Relaxed structures: Ge6STe5

One point defect at a time was put into Ge6STe5: Ge vacancy (site 3 of 6); Te vacancy (site 4 of 5). The perfect cell has 24 atoms. Its lattice was held, and the atoms relaxed.

Ge6STe5 (Pm), relaxed in r2SCAN (VASP):
{"group": "Pm", "cell": {"a": 4.404, "b": 4.123, "c": 18.112, "beta": 96.34}, "sites": [["Ge", "1a", 0.0512, 0, 0.6797], ["Ge", "1a", 0.9315, 0, 0.0016], ["Ge", "1a", 0.9824, 0, 0.3383], ["Ge", "1b", 0.456, 0.5, 0.1681], ["Ge", "1b", 0.4683, 0.5, 0.8322], ["Ge", "1b", 0.5081, 0.5, 0.5061], ["S", "1a", 0.1284, 0, 0.814], ["Te", "1a", 0.0199, 0, 0.1542], ["Te", "1a", 0.0708, 0, 0.4918], ["Te", "1b", 0.4874, 0.5, 0.988], ["Te", "1b", 0.5428, 0.5, 0.3232], ["Te", "1b", 0.6051, 0.5, 0.6607]]}

Ge6STe5 (Pm), relaxed in PBEsol (GPAW):
{"group": "Pm", "cell": {"a": 4.227, "b": 4.098, "c": 17.562, "beta": 92.12}, "sites": [["Ge", "1a", 0.0027, 0, 0.3369], ["Ge", "1a", 0.0686, 0, 0.6806], ["Ge", "1a", 0.9787, 0, 0.9992], ["Ge", "1b", 0.4636, 0.5, 0.8301], ["Ge", "1b", 0.4753, 0.5, 0.166], ["Ge", "1b", 0.5062, 0.5, 0.5022], ["S", "1a", 0.103, 0, 0.8192], ["Te", "1a", 0.0101, 0, 0.1559], ["Te", "1a", 0.0391, 0, 0.4941], ["Te", "1b", 0.4966, 0.5, 0.9893], ["Te", "1b", 0.5271, 0.5, 0.3247], ["Te", "1b", 0.5809, 0.5, 0.6601]]}

Ge6STe5 (Pm), relaxed in TPSS (VASP):
{"group": "Pm", "cell": {"a": 4.351, "b": 4.156, "c": 17.98, "beta": 93.69}, "sites": [["Ge", "1a", 0.0523, 0, 0.6804], ["Ge", "1a", 0.9586, 0, 0.0001], ["Ge", "1a", 0.9896, 0, 0.3377], ["Ge", "1b", 0.4593, 0.5, 0.8304], ["Ge", "1b", 0.4683, 0.5, 0.1665], ["Ge", "1b", 0.5054, 0.5, 0.503], ["S", "1a", 0.1081, 0, 0.8178], ["Te", "1a", 0.0207, 0, 0.1552], ["Te", "1a", 0.0566, 0, 0.4935], ["Te", "1b", 0.502, 0.5, 0.9893], ["Te", "1b", 0.5377, 0.5, 0.3242], ["Te", "1b", 0.5934, 0.5, 0.6598]]}

A neutral Ge vacancy (site 3 of 6) in Ge6STe5 (Pm), 24-atom cell, relaxed in r2SCAN (VASP):
23
Lattice="-4.4031 4.1235 0.091 -4.4031 -4.1235 0.091 2.7752 0 17.9474" pbc="T T T"
Ge -4.416 0 0.13
Te -4.461 0 2.888
Te -0.014 0 2.923
Ge -2.62 -2.079 3.32
Ge -2.62 2.079 3.32
Te -2.479 -2.103 5.977
Te -2.479 2.103 5.977
Ge -0.789 0 6.055
Te -0.566 0 8.847
Te -5.013 0 9.042
Ge -3.128 -2.024 9.109
Ge -3.128 2.024 9.109
Ge -5.279 0 11.768
Te -2.817 -2.103 11.896
Te -2.817 2.103 11.896
Ge -0.966 0 12.308
S -0.976 0 14.732
Ge -3.988 -1.944 15.077
Ge -3.988 1.944 15.077
S -5.587 0 15.254
Ge -5.95 0 17.671
Te -3.507 -2.098 17.803
Te -3.507 2.098 17.803

A neutral Ge vacancy (site 3 of 6) in Ge6STe5 (Pm), 24-atom cell, relaxed in PBEsol (GPAW):
23
Lattice="-4.2261 4.0978 -0.0668 -4.2261 -4.0978 -0.0668 3.2999 0 17.6042" pbc="T T T"
Ge -4.215 0 -0.008
Te -4.269 0 2.738
Te -0.018 0 2.806
Ge -2.351 -2.07 2.995
Ge -2.351 2.07 2.995
Te -1.943 -2.32 5.765
Ge -0.367 0 5.757
Te -1.943 2.32 5.765
Ge -2.66 -2.009 8.505
Ge -2.66 2.009 8.505
Te -0.332 0 8.645
Te -4.589 0 8.753
Ge -4.739 0 11.496
Te -2.504 -2.051 11.592
Te -2.504 2.051 11.592
Ge -0.558 0 12.005
Ge -3.175 -2.021 14.524
S -0.482 0 14.461
Ge -3.175 2.021 14.524
S -4.694 0 14.579
Ge -5.02 0 17.067
Te -2.841 -2.069 17.4
Te -2.841 2.069 17.4

A neutral Te vacancy (site 4 of 5) in Ge6STe5 (Pm), 24-atom cell, relaxed in r2SCAN (VASP):
23
Lattice="-4.4031 4.1235 0.091 -4.4031 -4.1235 0.091 2.7752 0 17.9474" pbc="T T T"
Te 0.006 0.01 2.732
Te -4.398 -0.01 2.823
Ge -2.511 2.062 2.994
Ge -2.488 -2.062 3.075
Te -2.424 2.062 5.794
Te -2.395 -2.062 5.864
Ge -0.542 0.063 6.112
Ge -4.945 -0.063 6.203
Te -0.612 0.068 8.914
Te -5.015 -0.068 9.005
Ge -3.162 2.062 9.179
Ge -3.504 -2.062 10.174
Te -3.143 2.062 11.915
Ge -0.871 0.536 12.2
Ge -5.274 -0.536 12.291
S -0.899 0.202 14.637
S -5.303 -0.202 14.728
Ge -3.727 -2.062 14.88
Ge -3.912 2.062 14.969
Te -3.594 -2.062 17.753
Te -3.697 2.062 17.762
Ge 2.665 0.013 17.903
Ge -1.738 -0.013 17.994

A neutral Te vacancy (site 4 of 5) in Ge6STe5 (Pm), 24-atom cell, relaxed in PBEsol (GPAW):
23
Lattice="-4.2261 4.0978 -0.0668 -4.2261 -4.0978 -0.0668 3.2999 0 17.6042" pbc="T T T"
Te -4.18 -0.016 2.618
Te 0.046 0.016 2.684
Ge -2.263 2.049 2.771
Ge -2.211 -2.049 2.881
Te -2.166 -2.049 5.667
Te -2.181 2.049 5.654
Ge -4.462 -0.085 5.799
Ge -0.235 0.085 5.865
Te -4.459 -0.071 8.643
Te -0.233 0.071 8.71
Ge -2.556 2.049 8.758
Ge -2.845 -2.049 9.665
Te -2.634 2.049 11.519
Ge -4.562 -0.531 11.813
Ge -0.336 0.531 11.88
Ge -3.23 -2.049 14.339
S -4.779 -0.12 14.324
S -0.553 0.12 14.391
Ge -3.273 2.049 14.481
Te -2.866 -2.049 17.248
Te -2.94 2.049 17.262
Ge -0.942 -4.086 17.396
Ge -0.942 -0.012 17.396

A neutral Te vacancy (site 4 of 5) in Ge6STe5 (Pm), 24-atom cell, relaxed in TPSS (VASP):
23
Lattice="-4.351 4.1564 -0.0098 -4.351 -4.1564 -0.0098 3.1531 0 17.95" pbc="T T T"
Te -4.296 -0.017 2.73
Te 0.055 0.017 2.74
Ge -2.384 2.078 2.871
Ge -2.334 -2.078 3.006
Te -2.256 -2.078 5.823
Te -2.289 2.078 5.755
Ge -4.711 -0.077 6.019
Ge -0.36 0.077 6.029
Te -4.71 -0.079 8.877
Te -0.359 0.079 8.887
Ge -2.817 2.078 9.013
Ge -3.124 -2.078 9.964
Te -2.852 2.078 11.794
Ge -4.91 -0.543 12.148
Ge -0.559 0.543 12.158
S -5.068 -0.168 14.65
Ge -3.497 -2.078 14.69
S -0.716 0.168 14.66
Ge -3.58 2.078 14.852
Te -3.154 -2.078 17.649
Te -3.241 2.078 17.657
Ge -1.248 -0.02 17.854
Ge 3.103 0.02 17.863
